Computed properties of Rb3VO8 (I-42m)

Rb3VO8 was built from Rb3TaO8 (I-42m) by replacing Ta by V.

Method
Structure relaxed by PBEsol in the program VASP. Relaxed separately: local-orbital PBEsol+U (SIESTA; U = 2.5 eV on V 3d) and the machine-learned potential PET-OMAD-S.

Computing times, on virtual CPUs of a shared Intel Xeon server
Method | k-points | One run
PBEsol (VASP) | 5×5×5 | not given
PBEsol+U (SIESTA) | 5×5×5 | 48 s on 4 CPUs
r2SCAN (VASP) | 5×5×5 | not given
PET-OMAD-S | n/a | under 1 s on 1 CPU
One run is the wall time to compute the 12-atom cell from scratch, at fixed geometry with those k-points, plus any analysis of its bands, orbitals and charges, which differs between methods.

The thermal expansion is from quasi-harmonic theory to first order, for the perfect crystal. Against 85 measured crystals, PBEsol's mean coefficient was typically 8% off in insulators and 12% in metals, mostly too low, and one time in ten a quarter off or more. The phonons were computed in supercells, with k-meshes of their own. The learned potential's expansion is only a rough guide: typically 10% off PBEsol's, and at times a third or more.

Structure
data_Rb3VO8
_symmetry_space_group_name_H-M 'I-42m'
_symmetry_Int_Tables_number 121
_cell_length_a 6.955
_cell_length_b 6.955
_cell_length_c 7.798
_cell_angle_alpha 90
_cell_angle_beta 90
_cell_angle_gamma 90
loop_
_atom_site_label
_atom_site_fract_x
_atom_site_fract_y
_atom_site_fract_z
O1 0.1971 0.8029 0.0127
O2 0.3692 0.3692 0.3203
Rb1 0 0 0.5
Rb2 0 0.5 0.25
V1 0 0 0

Properties
Property | Method and value
Band gap (eV) | PBEsol gives 1.11, PBEsol+U gives 1.42
Formation energy (eV/atom) | PBEsol gives −1.393
Volume per atom (Å³) | PBEsol gives 15.72, PBEsol+U gives 15.69, PET-OMAD-S gives 15.72
Mean linear thermal expansion coefficient at 300 K (10⁻⁶/K) | PBEsol gives 36.3, PET-OMAD-S gives 35.4

In PBEsol the gap is indirect; the valence edge is mainly O p; the conduction edge is mainly V d. LDA in the program ABINIT disagrees on the volume per atom, giving 14.54 Å³.

Stability
At 0 K, PBEsol finds no imaginary vibration at the zone centre.